Relaxed structures: Zr4SnSe10

One point defect at a time was put into a sheet of Zr4SnSe10: Se vacancy (site 1 of 5); Se vacancy (site 4 of 5). The perfect cell has 30 atoms. Its lattice was held, and the atoms relaxed.

A neutral Se vacancy (site 1 of 5) in a sheet of Zr4SnSe10, 30-atom cell, relaxed in r2SCAN:
29
Lattice="16.7019 -0.0048 0 -0.8679 7.5748 0 0 0 16.4452" pbc="T T F"
Se 4.085 4.301 6.417
Se 4.546 0.524 6.469
Se 0.959 2.045 6.503
Se 0.546 5.802 6.463
Se 7.662 2.77 6.728
Se 13.849 3.465 6.73
Se 7.224 6.607 6.729
Se 13.385 7.336 6.732
Se 10.381 5.025 6.934
Zr 3.109 2.259 8.026
Zr 2.681 6.078 8.018
Sn -0.36 3.827 8.124
Zr 6.014 4.525 8.082
Sn -0.798 7.548 8.113
Zr 6.541 0.751 8.161
Zr 12.724 5.301 8.327
Zr 13.48 1.551 8.5
Zr 9.463 3.172 8.611
Zr 9.069 6.628 8.609
Se 2.392 0.264 9.623
Se 1.942 4.069 9.614
Se 5.303 2.547 9.686
Se 4.876 6.292 9.682
Se 11.793 3.171 9.821
Se 14.922 5.528 9.772
Se 11.342 7.152 9.827
Se 8.731 0.999 9.895
Se 15.518 1.79 9.916
Se 8.154 4.773 10.101

A neutral Se vacancy (site 1 of 5) in a sheet of Zr4SnSe10, 30-atom cell, relaxed in PBEsol:
29
Lattice="16.4129 -0.008 0 -0.8544 7.4564 0 0 0 16.4452" pbc="T T F"
Se 4.48 0.514 6.418
Se 4.025 4.233 6.367
Se 0.929 2.002 6.491
Se 0.519 5.713 6.451
Se 7.537 2.728 6.682
Se 7.105 6.5 6.68
Se 13.573 3.407 6.777
Se 13.129 7.218 6.78
Se 10.217 4.945 6.921
Zr 3.087 2.226 7.988
Zr 2.664 5.985 7.979
Zr 6.444 0.739 8.138
Sn -0.361 3.762 8.127
Zr 5.922 4.455 8.064
Sn -0.786 7.431 8.131
Zr 12.46 5.217 8.408
Zr 13.236 1.525 8.559
Zr 9.288 3.111 8.584
Zr 8.896 6.532 8.579
Se 2.39 0.262 9.612
Se 1.94 4.006 9.594
Se 5.218 2.505 9.679
Se 4.796 6.194 9.676
Se 14.683 5.442 9.803
Se 8.558 0.979 9.906
Se 11.562 3.117 9.889
Se 11.115 7.039 9.893
Se 15.278 1.758 9.959
Se 7.983 4.696 10.077

A neutral Se vacancy (site 4 of 5) in a sheet of Zr4SnSe10, 30-atom cell, relaxed in r2SCAN:
29
Lattice="16.7019 -0.0048 0 -0.8679 7.5748 0 0 0 16.4452" pbc="T T F"
Se 10.75 1.157 6.36
Se 14.184 3.38 6.412
Se 13.633 7.161 6.384
Se 10.407 4.962 6.493
Se 7.375 2.765 6.729
Se 6.963 6.57 6.728
Se 1.038 2.161 6.849
Se 0.561 6.184 6.813
Se 4.33 0.599 6.937
Se 3.945 4.407 6.935
Zr 12.945 1.33 7.588
Zr 12.733 5.196 7.829
Sn -0.316 4.061 7.945
Zr 9.663 3.011 8.153
Zr 9.18 6.711 8.166
Zr 6.624 0.799 8.351
Zr 6.106 4.555 8.351
Sn 16.633 0.097 8.56
Zr 3.125 2.348 8.601
Zr 2.695 6.185 8.619
Se 11.969 3.035 9.42
Se 11.598 7.045 9.45
Se 14.787 5.103 9.668
Se 8.903 0.967 9.764
Se 8.504 4.769 9.789
Se 5.428 2.581 10.004
Se 1.664 4.143 9.964
Se 4.978 6.36 9.995
Se 2.323 0.379 10.16

A neutral Se vacancy (site 4 of 5) in a sheet of Zr4SnSe10, 30-atom cell, relaxed in PBEsol:
29
Lattice="16.4129 -0.008 0 -0.8544 7.4564 0 0 0 16.4452" pbc="T T F"
Se 10.528 1.132 6.336
Se 13.931 3.315 6.346
Se 13.432 7.043 6.346
Se 10.176 4.883 6.452
Se 7.221 2.719 6.735
Se 6.816 6.469 6.735
Se 1.089 2.103 6.846
Se 0.602 6.114 6.8
Se 4.24 0.606 6.961
Se 3.884 4.351 6.958
Zr 12.711 1.299 7.559
Zr 12.485 5.1 7.758
Sn -0.321 3.993 7.903
Zr 9.491 2.959 8.141
Zr 9.012 6.6 8.165
Zr 6.524 0.793 8.384
Zr 6.002 4.489 8.402
Sn 16.329 0.087 8.533
Zr 3.089 2.319 8.658
Zr 2.66 6.095 8.656
Se 11.785 2.966 9.399
Se 11.42 6.922 9.426
Se 14.471 5.027 9.627
Se 8.772 0.951 9.79
Se 8.386 4.69 9.812
Se 1.589 4.082 9.973
Se 5.361 2.536 10.063
Se 4.906 6.263 10.05
Se 2.263 0.377 10.2
